Relaxed structures: KNbO3

The crystal structure of KNbO3 was changed from R3m to R3c, R-3c, C2/m or R-3. The composition was held, and the atoms and the lattice relaxed within each structure's symmetry.

KNbO3 (C2/m), unstable to distortion according to a learned potential, relaxed in PBEsol:
{"group": "C2/m", "cell": {"a": 5.243, "b": 9.695, "c": 6.242, "beta": 99.98}, "sites": [["K", "4h", 0, 0.3537, 0.5], ["Nb", "4g", 0, 0.1601, 0], ["O", "4i", 0.1503, 0, 0.1788], ["O", "8j", 0.2478, 0.2108, 0.8119]]}
